Relaxed structures: BiSbTe2Se

One point defect at a time was put into a sheet of BiSbTe2Se: Se-on-Sb antisite (next to 1 Se and 5 Te); Te-on-Se antisite (next to 3 Sb); Se-on-Te antisite (site 1 of 4). The perfect cell has 20 atoms. Its lattice was held, and the atoms relaxed.

A neutral Se-on-Sb antisite (next to 1 Se and 5 Te) in a sheet of BiSbTe2Se, 20-atom cell, relaxed in r2SCAN (VASP):
20
Lattice="-4.2654 7.3788 0 -4.2654 -7.3788 0 0 0 20.3892" pbc="T T F"
Te -4.324 -4.99 6.375
Te -4.207 2.389 6.375
Se -2.133 -1.304 6.625
Se -6.398 -1.201 6.604
Bi -6.398 1.266 8.026
Bi -4.275 -2.447 8.085
Bi -4.256 4.932 8.085
Bi -2.133 1.145 8.337
Te -2.133 -3.69 10.231
Te -2.133 3.632 10.168
Te -8.466 -0.088 10.349
Te -4.33 -0.088 10.349
Sb -2.133 -1.016 12.107
Sb -4.204 -4.913 12.2
Sb -4.326 2.466 12.2
Se -6.398 -1.473 12.939
Se -2.133 1.203 13.617
Se -6.398 1.969 13.87
Te -4.362 -2.587 14.008
Te -4.169 4.792 14.008

A neutral Se-on-Sb antisite (next to 1 Se and 5 Te) in a sheet of BiSbTe2Se, 20-atom cell, relaxed in PBEsol (VASP):
20
Lattice="-4.2141 7.2883 0 -4.2141 -7.2883 0 0 0 20.3892" pbc="T T F"
Te -4.283 -4.949 6.427
Te -4.145 2.339 6.427
Se -2.107 -1.299 6.645
Se -6.321 -1.17 6.643
Bi -4.23 -2.434 8.132
Bi -6.321 1.229 8.13
Bi -4.198 4.854 8.132
Bi -2.107 1.09 8.354
Te -2.107 3.569 10.198
Te -2.107 -3.619 10.254
Te -8.322 -0.103 10.365
Te -4.321 -0.103 10.365
Sb -4.171 -4.877 12.188
Sb -2.107 -1.069 12.15
Sb -4.257 2.411 12.188
Se -6.321 -1.378 12.638
Se -2.107 1.201 13.641
Te -4.325 -2.477 13.895
Se -6.321 1.973 13.889
Te -4.103 4.811 13.895

A neutral Te-on-Se antisite (next to 3 Sb) in a sheet of BiSbTe2Se, 20-atom cell, relaxed in r2SCAN (VASP):
20
Lattice="-4.2654 7.3788 0 -4.2654 -7.3788 0 0 0 20.3892" pbc="T T F"
Te -4.264 -4.921 6.37
Te -4.267 2.458 6.37
Se -6.398 -1.234 6.653
Se -2.133 -1.233 6.654
Bi -2.133 1.197 8.114
Bi -4.275 -2.433 8.17
Bi -6.398 1.196 8.155
Bi -4.256 4.946 8.17
Te -2.133 -3.69 10.256
Te -4.261 0.003 10.283
Te -0.004 0.003 10.283
Te -2.133 3.689 10.291
Sb -6.398 -1.194 12.242
Sb -4.22 -4.936 12.276
Sb -2.133 -1.23 12.33
Sb -4.311 2.443 12.276
Se -6.398 1.24 13.706
Te -4.264 -2.459 13.986
Te -2.133 1.233 13.988
Te -4.266 4.92 13.986

A neutral Te-on-Se antisite (next to 3 Sb) in a sheet of BiSbTe2Se, 20-atom cell, relaxed in PBEsol (VASP):
20
Lattice="-4.2141 7.2883 0 -4.2141 -7.2883 0 0 0 20.3892" pbc="T T F"
Te -4.215 -4.86 6.389
Te -4.213 2.428 6.389
Se -6.321 -1.221 6.656
Se -2.107 -1.219 6.661
Bi -4.22 -2.405 8.188
Bi -6.321 1.183 8.173
Bi -2.107 1.186 8.16
Bi -4.209 4.883 8.188
Te -2.107 -3.643 10.258
Te -4.209 0.002 10.283
Te -0.005 0.002 10.283
Te -2.107 3.641 10.294
Sb -6.321 -1.177 12.241
Sb -4.177 -4.874 12.252
Sb -2.107 -1.215 12.283
Sb -4.251 2.414 12.252
Se -6.321 1.222 13.704
Te -4.214 -2.429 13.967
Te -2.107 1.221 13.967
Te -4.214 4.859 13.967

A neutral Se-on-Te antisite (site 1 of 4) in a sheet of BiSbTe2Se, 20-atom cell, relaxed in r2SCAN (VASP):
20
Lattice="-4.2654 7.3788 0 -4.2654 -7.3788 0 0 0 20.3892" pbc="T T F"
Te -4.265 -4.92 6.398
Te -4.265 2.448 6.378
Se -6.41 -1.231 6.656
Se -2.121 -1.231 6.656
Bi -4.265 4.97 8.051
Bi -6.419 1.205 8.181
Bi -2.112 1.205 8.181
Bi -4.265 -2.457 8.257
Te -4.265 -7.374 10.32
Te -6.381 -3.699 10.295
Te -2.15 -3.699 10.295
Te -4.265 0.007 10.299
Sb -4.265 -4.881 12.116
Sb -6.328 -1.184 12.369
Sb -2.203 -1.184 12.369
Sb -4.265 2.368 12.432
Se -4.265 -2.414 13.732
Se -6.329 1.197 13.761
Se -2.202 1.197 13.761
Te -4.265 4.919 14.051

A neutral Se-on-Te antisite (site 1 of 4) in a sheet of BiSbTe2Se, 20-atom cell, relaxed in PBEsol (VASP):
20
Lattice="-4.2141 7.2883 0 -4.2141 -7.2883 0 0 0 20.3892" pbc="T T F"
Te -4.214 -4.863 6.406
Te -4.214 2.425 6.411
Se -6.326 -1.218 6.677
Se -2.102 -1.218 6.677
Bi -4.214 -2.414 8.225
Bi -6.329 1.187 8.199
Bi -2.099 1.187 8.199
Bi -4.214 4.889 8.188
Te -4.214 0.005 10.292
Te 0 -0.001 10.331
Te -6.321 3.643 10.306
Te -2.107 3.643 10.306
Sb -4.214 -4.849 12.246
Sb -6.28 -1.192 12.302
Sb -2.148 -1.192 12.302
Sb -4.214 2.384 12.316
Se -4.214 -2.416 13.726
Se -6.304 1.214 13.726
Se -2.124 1.214 13.726
Te -4.214 4.859 13.995
